Relaxed structures: ZrSnSSe3

Sheets with different numbers of (100) layers were taken from layered ZrSnSSe3, stacked as in the bulk. Indices refer to the conventional cell of the ordered crystal (Cm). Each sheet stands free in vacuum, and its atoms and in-plane lattice relaxed.

ZrSnSSe3 (Cm), relaxed in PBE+D3(BJ) (GPAW):
{"group": "Cm", "cell": {"a": 13.721, "b": 3.752, "c": 13.044, "beta": 118.84}, "sites": [["S", "2a", 0.1184, 0.5, 0.1493], ["S", "2a", 0.3855, 0, 0.3625], ["Se", "2a", 0.1314, 0, 0.8992], ["Se", "2a", 0.1333, 0, 0.3929], ["Se", "2a", 0.137, 0.5, 0.6499], ["Se", "2a", 0.361, 0.5, 0.102], ["Se", "2a", 0.3673, 0, 0.8535], ["Se", "2a", 0.3675, 0.5, 0.5924], ["Sn", "2a", 0.0024, 0, 0.0049], ["Sn", "2a", 0.4962, 0, 0.7468], ["Zr", "2a", 0.0083, 0, 0.4973], ["Zr", "2a", 0.4918, 0, 0.2492]]}

A sheet of ZrSnSSe3 (Cm), 1 layer, relaxed in PBE+D3(BJ) (GPAW):
12
Lattice="3.7619 0 0 0 13.01 0 0 0 16.3269" pbc="T T F"
Se 0 2.265 6.412
Se 1.881 11.925 6.493
Se 0 8.535 6.653
S 1.881 5.56 6.913
Zr 1.881 3.301 8.004
Sn 0 0.043 8.086
Sn 1.881 9.746 8.144
Zr 0 6.421 8.455
S 1.881 1.133 9.486
Se 0 10.886 9.73
Se 0 4.137 9.771
Se 1.881 7.602 9.955

A sheet of ZrSnSSe3 (Cm), 2 layers, relaxed in PBE+D3(BJ) (GPAW):
24
Lattice="3.7587 0 0 0 13.0203 0 0 0 22.3525" pbc="T T F"
Se 0 2.246 6.472
Se 1.879 11.961 6.493
Se 0 8.536 6.563
S 1.879 5.481 6.852
Sn 0 0.034 8.118
Zr 1.879 3.278 8.079
Sn 1.879 9.739 8.068
Zr 0 6.409 8.343
S 1.879 1.113 9.546
Se 0 10.836 9.687
Se 0 4.19 9.793
Se 1.879 7.576 9.848
Se 1.879 11.978 12.486
Se 0 8.675 12.619
Se 1.879 5.303 12.675
S 0 2.245 12.867
Zr 0 0.019 14.042
Sn 0 6.46 14.224
Sn 1.879 9.775 14.221
Zr 1.879 3.139 14.383
S 0 10.904 15.585
Se 1.879 0.903 15.784
Se 1.879 7.582 15.829
Se 0 4.282 15.933
